Relaxed structures: BaPb3

Films of BaPb3 with (0001) faces were cut to different thicknesses. Each has the bulk's composition, and bare surfaces. The in-plane lattice was held at the bulk's, and all atoms relaxed.

The (0001) surface of BaPb3 (R-3m), 14.3 Å film, relaxed in r2SCAN:
20
Lattice="7.4267 0 0 -3.7133 6.4317 0 0 0 24.5081" pbc="T T F"
Pb 0 2.456 6.632
Pb -1.587 5.204 6.632
Pb 1.587 5.204 6.632
Ba 3.713 2.144 6.662
Ba 0 0 9.363
Pb -1.64 3.341 9.407
Pb 1.64 3.341 9.407
Pb 0 6.182 9.407
Pb 0 2.144 12.254
Ba 3.713 2.144 12.254
Pb -1.857 5.36 12.254
Pb 1.857 5.36 12.254
Pb 1.64 0.947 15.101
Pb 5.787 0.947 15.101
Ba 0 4.288 15.145
Pb 3.713 4.538 15.101
Ba 3.713 2.144 17.846
Pb 0 1.832 17.876
Pb -2.127 5.516 17.876
Pb 2.127 5.516 17.876
